Relaxed structures: Ge2Si3C3Sn2

In Ge2Si3C3Sn2, one Sn atom in 6 (3-fold site) was replaced by P, As or Sb. All runs used one cell of 30 atoms, in which the atoms and the lattice relaxed.

P substituting for Sn (3-fold site) in Ge2Si3C3Sn2 (P3m1), 1 in 6, relaxed in r2SCAN (VASP):
{"group": "P31m", "cell": {"a": 6.194, "c": 14.736}, "sites": [["C", "1a", 0, 0, 0.0465], ["C", "2b", "1/3", "2/3", 0.05], ["C", "3c", 0, 0.2855, 0.6582], ["C", "3c", 0, 0.6706, 0.2507], ["Ge", "1a", 0, 0, 0.4539], ["Ge", "2b", "1/3", "2/3", 0.4412], ["Ge", "3c", 0, 0.6587, 0.8521], ["P", "1a", 0, 0, 0.6188], ["Si", "3c", 0, 0.3213, 0.7868], ["Si", "3c", 0, 0.6633, 0.0128], ["Si", "3c", 0, 0.6712, 0.3791], ["Sn", "1a", 0, 0, 0.1972], ["Sn", "2b", "1/3", "2/3", 0.2009], ["Sn", "2b", "1/3", "2/3", 0.6152]]}

P substituting for Sn (3-fold site) in Ge2Si3C3Sn2 (P3m1), 1 in 6, relaxed in PBE (VASP):
{"group": "P31m", "cell": {"a": 6.236, "c": 14.864}, "sites": [["C", "1a", 0, 0, 0.0464], ["C", "2b", "1/3", "2/3", 0.05], ["C", "3c", 0, 0.2839, 0.6583], ["C", "3c", 0, 0.6706, 0.2503], ["Ge", "1a", 0, 0, 0.4535], ["Ge", "2b", "1/3", "2/3", 0.4413], ["Ge", "3c", 0, 0.6581, 0.8526], ["P", "1a", 0, 0, 0.6193], ["Si", "3c", 0, 0.3205, 0.7862], ["Si", "3c", 0, 0.6632, 0.0135], ["Si", "3c", 0, 0.671, 0.3782], ["Sn", "1a", 0, 0, 0.1969], ["Sn", "2b", "1/3", "2/3", 0.2006], ["Sn", "2b", "1/3", "2/3", 0.6163]]}

As substituting for Sn (3-fold site) in Ge2Si3C3Sn2 (P3m1), 1 in 6, relaxed in r2SCAN (VASP):
{"group": "P31m", "cell": {"a": 6.215, "c": 14.894}, "sites": [["As", "1a", 0, 0, 0.3821], ["C", "1a", 0, 0, 0.9514], ["C", "2b", "1/3", "2/3", 0.9503], ["C", "3c", 0, 0.3146, 0.337], ["C", "3c", 0, 0.6677, 0.7513], ["Ge", "1a", 0, 0, 0.5555], ["Ge", "2b", "1/3", "2/3", 0.5605], ["Ge", "3c", 0, 0.6632, 0.1454], ["Si", "3c", 0, 0.328, 0.2098], ["Si", "3c", 0, 0.6652, 0.9862], ["Si", "3c", 0, 0.6684, 0.6242], ["Sn", "1a", 0, 0, 0.8019], ["Sn", "2b", "1/3", "2/3", 0.3867], ["Sn", "2b", "1/3", "2/3", 0.8012]]}

As substituting for Sn (3-fold site) in Ge2Si3C3Sn2 (P3m1), 1 in 6, relaxed in PBE (VASP):
{"group": "P31m", "cell": {"a": 6.252, "c": 15.082}, "sites": [["As", "1a", 0, 0, 0.3812], ["C", "1a", 0, 0, 0.9509], ["C", "2b", "1/3", "2/3", 0.9505], ["C", "3c", 0, 0.3173, 0.3356], ["C", "3c", 0, 0.6667, 0.7522], ["Ge", "1a", 0, 0, 0.5571], ["Ge", "2b", "1/3", "2/3", 0.5608], ["Ge", "3c", 0, 0.6639, 0.1442], ["Si", "3c", 0, 0.3291, 0.2098], ["Si", "3c", 0, 0.6657, 0.9853], ["Si", "3c", 0, 0.6686, 0.6262], ["Sn", "1a", 0, 0, 0.802], ["Sn", "2b", "1/3", "2/3", 0.386], ["Sn", "2b", "1/3", "2/3", 0.8022]]}

Sb substituting for Sn (3-fold site) in Ge2Si3C3Sn2 (P3m1), 1 in 6, relaxed in r2SCAN (VASP):
{"group": "P31m", "cell": {"a": 6.261, "c": 14.919}, "sites": [["C", "1a", 0, 0, 0.0491], ["C", "2b", "1/3", "2/3", 0.0493], ["C", "3c", 0, 0.3309, 0.665], ["C", "3c", 0, 0.6667, 0.2481], ["Ge", "1a", 0, 0, 0.437], ["Ge", "2b", "1/3", "2/3", 0.4398], ["Ge", "3c", 0, 0.6658, 0.8553], ["Sb", "1a", 0, 0, 0.6146], ["Si", "3c", 0, 0.3319, 0.7924], ["Si", "3c", 0, 0.6637, 0.3748], ["Si", "3c", 0, 0.6661, 0.0141], ["Sn", "1a", 0, 0, 0.1979], ["Sn", "2b", "1/3", "2/3", 0.198], ["Sn", "2b", "1/3", "2/3", 0.6142]]}

Sb substituting for Sn (3-fold site) in Ge2Si3C3Sn2 (P3m1), 1 in 6, relaxed in PBE (VASP):
{"group": "P31m", "cell": {"a": 6.308, "c": 15.047}, "sites": [["C", "1a", 0, 0, 0.9509], ["C", "2b", "1/3", "2/3", 0.9508], ["C", "3c", 0, 0.3336, 0.7524], ["C", "3c", 0, 0.6684, 0.3346], ["Ge", "1a", 0, 0, 0.5639], ["Ge", "2b", "1/3", "2/3", 0.5605], ["Ge", "3c", 0, 0.3341, 0.1442], ["Sb", "1a", 0, 0, 0.3851], ["Si", "3c", 0, 0.3339, 0.985], ["Si", "3c", 0, 0.3365, 0.6261], ["Si", "3c", 0, 0.668, 0.2077], ["Sn", "1a", 0, 0, 0.8022], ["Sn", "2b", "1/3", "2/3", 0.3853], ["Sn", "2b", "1/3", "2/3", 0.8025]]}
